Relaxed structures: MgO

In MgO, every Mg atom was replaced by Ni or Zn. Each began in the structure of MgO, and the atoms and the lattice relaxed within its symmetry.

ZnO (P63mc), held on the lattice of MgO, relaxed in PBEsol (Quantum ESPRESSO):
{"group": "P6_3mc", "cell": {"a": 3.301, "c": 5.022}, "sites": [["O", "2b", "1/3", "2/3", 0.5999], ["Zn", "2b", "1/3", "2/3", 0.9955]]}
